Relaxed structures: HfZr4C4

Films of HfZr4C4 were cut with (001), (100) or (101) faces. Each has the bulk's composition, and bare surfaces. Indices refer to the conventional cell of the ordered crystal (I4/m). The in-plane lattice was held at the bulk's, and all atoms relaxed.

The (001) surface of HfZr4C4 (I4/m), 9.3 Å film, relaxed in r2SCAN:
36
Lattice="7.4466 0 0 0 7.4466 0 0 0 19.9826" pbc="T T F"
C 4.435 1.522 6.475
C 1.522 3.012 6.475
Hf 3.723 3.723 6.501
C 5.925 4.435 6.475
C 3.012 5.925 6.475
Zr 2.332 0.818 6.559
Zr 6.629 2.332 6.559
Zr 0.818 5.115 6.559
Zr 5.115 6.629 6.559
Hf 0 0 8.804
C 2.225 0.741 8.782
Zr 4.524 1.415 8.844
C 6.705 2.225 8.782
Zr 1.415 2.923 8.844
Zr 6.032 4.524 8.844
C 0.741 5.222 8.782
Zr 2.923 6.032 8.844
C 5.222 6.705 8.782
Zr 2.308 0.8 11.139
Zr 6.646 2.308 11.139
Zr 0.8 5.138 11.139
Zr 5.138 6.646 11.139
C 4.465 1.498 11.201
C 1.498 2.982 11.201
Hf 3.723 3.723 11.178
C 5.948 4.465 11.201
C 2.982 5.948 11.201
Zr 4.541 1.391 13.424
Zr 1.391 2.906 13.424
Zr 6.055 4.541 13.424
Zr 2.906 6.055 13.424
Hf 0 0 13.481
C 2.201 0.712 13.508
C 6.735 2.201 13.508
C 0.712 5.245 13.508
C 5.245 6.735 13.508

The (001) surface of HfZr4C4 (I4/m), 9.3 Å film, relaxed in PBEsol:
36
Lattice="7.3795 0 0 0 7.3795 0 0 0 19.9826" pbc="T T F"
C 4.395 1.502 6.502
C 1.502 2.984 6.502
Hf 3.69 3.69 6.546
C 5.877 4.395 6.502
C 2.984 5.877 6.502
Zr 2.303 0.8 6.586
Zr 6.579 2.303 6.586
Zr 0.8 5.077 6.586
Zr 5.077 6.579 6.586
Hf 0 0 8.824
C 2.207 0.735 8.797
C 6.644 2.207 8.797
C 0.735 5.172 8.797
C 5.172 6.644 8.797
Zr 4.477 1.408 8.852
Zr 1.408 2.903 8.852
Zr 5.971 4.477 8.852
Zr 2.903 5.971 8.852
Zr 2.282 0.787 11.131
Zr 6.592 2.282 11.131
Zr 0.787 5.098 11.131
Zr 5.098 6.592 11.131
C 4.425 1.483 11.186
C 1.483 2.955 11.186
Hf 3.69 3.69 11.159
C 5.897 4.425 11.186
C 2.955 5.897 11.186
Hf 0 0 13.436
Zr 4.49 1.387 13.397
Zr 1.387 2.889 13.397
Zr 5.992 4.49 13.397
Zr 2.889 5.992 13.397
C 2.188 0.705 13.481
C 6.674 2.188 13.481
C 0.705 5.192 13.481
C 5.192 6.674 13.481

The (100) surface of HfZr4C4 (I4/m), 11.1 Å film, relaxed in r2SCAN:
27
Lattice="7.4466 0 0 0 4.6954 0 0 0 23.394" pbc="T T F"
C 0.516 0 6.573
Zr 0.608 2.348 6.601
Zr 6.02 0 7.334
C 5.927 2.348 7.297
Hf 3.835 2.348 8.131
C 1.592 2.348 8.55
Zr 1.437 0 8.707
C 6.739 0 9.483
Zr 6.69 2.348 9.493
C 4.471 2.348 10.191
Zr 4.546 0 10.326
C 2.203 0 10.944
Zr 2.32 2.348 10.872
Hf 0 0 11.697
C 5.244 0 12.45
Zr 5.126 2.348 12.522
Zr 2.9 0 13.068
C 2.976 2.348 13.203
C 0.708 0 13.911
Zr 0.757 2.348 13.901
Zr 6.009 0 14.687
C 5.855 2.348 14.844
Hf 3.612 2.348 15.263
Zr 1.426 0 16.06
C 1.52 2.348 16.097
C 6.93 0 16.821
Zr 6.838 2.348 16.793

The (100) surface of HfZr4C4 (I4/m), 11.1 Å film, relaxed in PBEsol:
27
Lattice="7.3795 0 0 0 4.6551 0 0 0 23.394" pbc="T T F"
C 0.523 0 6.616
Zr 0.615 2.328 6.643
C 5.881 2.328 7.327
Zr 5.96 0 7.372
Hf 3.793 2.328 8.152
C 1.566 2.328 8.594
Zr 1.428 0 8.733
C 6.677 0 9.499
Zr 6.636 2.328 9.511
C 4.433 2.328 10.209
Zr 4.503 0 10.33
C 2.185 0 10.949
Zr 2.295 2.328 10.883
Hf 0 0 11.697
C 5.195 0 12.445
Zr 5.084 2.328 12.511
Zr 2.876 0 13.064
C 2.947 2.328 13.185
C 0.703 0 13.895
Zr 0.743 2.328 13.883
Zr 5.951 0 14.661
C 5.814 2.328 14.8
Hf 3.587 2.328 15.242
Zr 1.42 0 16.022
C 1.498 2.328 16.067
C 6.856 0 16.777
Zr 6.765 2.328 16.751

The (101) surface of HfZr4C4 (I4/m), 11.8 Å film, relaxed in r2SCAN:
27
Lattice="5.7652 0.0003 0 -0.9564 5.6853 0 0 0 23.9567" pbc="T T F"
Zr 1.872 1.519 6.604
C 2.71 3.437 7.004
Zr 3.771 5.436 7.343
C 0.08 1.966 7.63
Hf 0.936 4.084 8.044
C 2.887 0.511 8.306
Zr 3.964 2.585 8.727
C 4.777 4.726 9.151
Zr 0.934 1.059 9.615
Zr 2.881 5.477 10.449
C 4.767 1.797 10.796
Zr -0.106 3.904 11.222
C 1.916 0.375 11.59
Hf 2.87 2.449 11.978
C 3.825 4.522 12.367
Zr 0.081 0.993 12.735
C 0.973 3.101 13.161
Zr 1.903 5.106 13.508
Zr 4.806 3.839 14.342
C 0.963 0.171 14.806
Zr 1.777 2.313 15.229
C 2.854 4.387 15.651
Hf 4.804 0.813 15.912
C -0.104 2.932 16.327
Zr 1.013 5.147 16.614
C 3.031 1.46 16.953
Zr 3.868 3.378 17.353

The (101) surface of HfZr4C4 (I4/m), 11.8 Å film, relaxed in PBEsol:
27
Lattice="5.7136 0 0 -0.9482 5.6344 0 0 0 23.9567" pbc="T T F"
Zr 1.874 1.492 6.644
C 2.693 3.402 7.024
Zr 3.74 5.396 7.383
C 0.078 1.936 7.653
Hf 0.942 4.028 8.115
C 2.862 0.498 8.35
Zr 3.923 2.561 8.762
C 4.739 4.682 9.179
Zr 0.93 1.054 9.633
Zr 2.857 5.419 10.455
C 4.727 1.781 10.805
Zr -0.099 3.87 11.229
C 1.897 0.367 11.591
Hf 2.844 2.427 11.978
C 3.792 4.486 12.365
Zr 0.074 0.984 12.728
C 0.962 3.073 13.151
Zr 1.884 5.069 13.501
Zr 4.759 3.799 14.324
C 0.949 0.172 14.777
Zr 1.766 2.292 15.194
C 2.827 4.355 15.607
Hf 4.747 0.825 15.841
C -0.103 2.918 16.304
Zr 1.001 5.092 16.574
C 2.996 1.451 16.933
Zr 3.815 3.361 17.312
